Crystal record: Ba2OBrI (C2/m)

Ba2OBrI was built from Sr2OBrI (C2/m) by replacing Sr by Ba.

Structure relaxed by r2SCAN in our DFT code. Also run on that structure: the hybrid HSE06 (VASP). Relaxed separately: PBEsol (our DFT code) and the machine-learned potential SevenNet-l3i5.

Computing times, on virtual CPUs of a shared AMD EPYC server
Method | k-points | One run
r2SCAN (our DFT code) | 6×6×3 | 2.1 min on 1 CPU
PBEsol (our DFT code) | 6×6×3 | 85 s on 1 CPU
MN15-L (VASP) | 6×6×3 | not given
r2SCAN+D4 (our DFT code) | 6×6×3 | 74 s on 1 CPU
Hartree-Fock (VASP) | 3×3×2 | not given
HSE06 (VASP) | 3×3×2 | not given
SevenNet-l3i5 | n/a | under 1 s on 1 CPU
One run is the wall time to compute the 10-atom cell from scratch, at fixed geometry with those k-points, plus any analysis of its bands, orbitals and charges, which differs between methods.

Spin-orbit coupling is left out of the properties listed below, though the crystal holds I. The formation energy's elemental references include the Br2 molecule and the I2 molecule.

The crystal is monoclinic (C2/m). Its primitive cell in extended XYZ format, in Å:
10
Lattice="8.3582 -2.3383 0.365 8.3582 2.3383 0.365 -1.2147 0 9.9386" pbc="T T T"
O 4.638 0 4.458
O 10.863 0 6.211
Br -0.388 0 7.089
Br 15.89 0 3.58
Ba 2.105 0 4.637
Ba 13.397 0 6.031
Ba 5.547 0 2.28
Ba 9.955 0 8.388
I 4.23 0 8.546
I 11.272 0 2.122

Property | Method and value
Band gap (eV) | r2SCAN gives 3.86, HSE06 gives 4.63, PBEsol gives 3.41
Formation energy (eV/atom) | r2SCAN gives −2.641, PBEsol gives −2.433, SevenNet-l3i5 gives −2.371
Volume per atom (Å³) | r2SCAN gives 39.05, PBEsol gives 37.23, SevenNet-l3i5 gives 40.60
Mean static permittivity | r2SCAN gives 7.0, PBEsol gives 7.4
Bulk modulus (GPa) | PBEsol gives 15, SevenNet-l3i5 gives 16
Harmonic-mean electron mass (m_e) | r2SCAN gives 0.895
Mean electronic permittivity | r2SCAN gives 3.04, PBEsol gives 3.36

In r2SCAN the gap is indirect; the valence edge is mainly O p; the conduction edge is mainly Ba d. Hartree-Fock typically makes a semiconductor's gap 5.9 eV too wide. Hartree-Fock in the program VASP disagrees on the band gap, giving 10.72 eV.

At 0 K, r2SCAN finds no imaginary vibration at the zone centre.